Relaxed structures: Ti6AlSiC4

Hydrostatic pressure was applied to Ti6AlSiC4. The atoms and the lattice relaxed at each pressure.

Ti6AlSiC4 (P-6m2), relaxed in PBE (VASP):
{"group": "P-6m2", "cell": {"a": 3.078, "c": 18.176}, "sites": [["Al", "1b", 0, 0, 0.5], ["C", "2h", "1/3", "2/3", 0.1732], ["C", "2i", "2/3", "1/3", 0.315], ["Si", "1a", 0, 0, 0], ["Ti", "2g", 0, 0, 0.2433], ["Ti", "2h", "1/3", "2/3", 0.3742], ["Ti", "2i", "2/3", "1/3", 0.1125]]}

Ti6AlSiC4 (P-6m2), at 2 GPa, relaxed in PBE (VASP):
{"group": "P-6m2", "cell": {"a": 3.066, "c": 18.1}, "sites": [["Al", "1b", 0, 0, 0.5], ["C", "2h", "1/3", "2/3", 0.1733], ["C", "2i", "2/3", "1/3", 0.3152], ["Si", "1a", 0, 0, 0], ["Ti", "2g", 0, 0, 0.2435], ["Ti", "2h", "1/3", "2/3", 0.3747], ["Ti", "2i", "2/3", "1/3", 0.1123]]}

Ti6AlSiC4 (P-6m2), at 4 GPa, relaxed in PBE (VASP):
{"group": "P-6m2", "cell": {"a": 3.055, "c": 18.029}, "sites": [["Al", "1b", 0, 0, 0.5], ["C", "2h", "1/3", "2/3", 0.1733], ["C", "2i", "2/3", "1/3", 0.3154], ["Si", "1a", 0, 0, 0], ["Ti", "2g", 0, 0, 0.2436], ["Ti", "2h", "1/3", "2/3", 0.3752], ["Ti", "2i", "2/3", "1/3", 0.1121]]}

Ti6AlSiC4 (P-6m2), at 8 GPa, relaxed in PBE (VASP):
{"group": "P-6m2", "cell": {"a": 3.035, "c": 17.898}, "sites": [["Al", "1b", 0, 0, 0.5], ["C", "2h", "1/3", "2/3", 0.1734], ["C", "2i", "2/3", "1/3", 0.3158], ["Si", "1a", 0, 0, 0], ["Ti", "2g", 0, 0, 0.2439], ["Ti", "2h", "1/3", "2/3", 0.376], ["Ti", "2i", "2/3", "1/3", 0.1117]]}
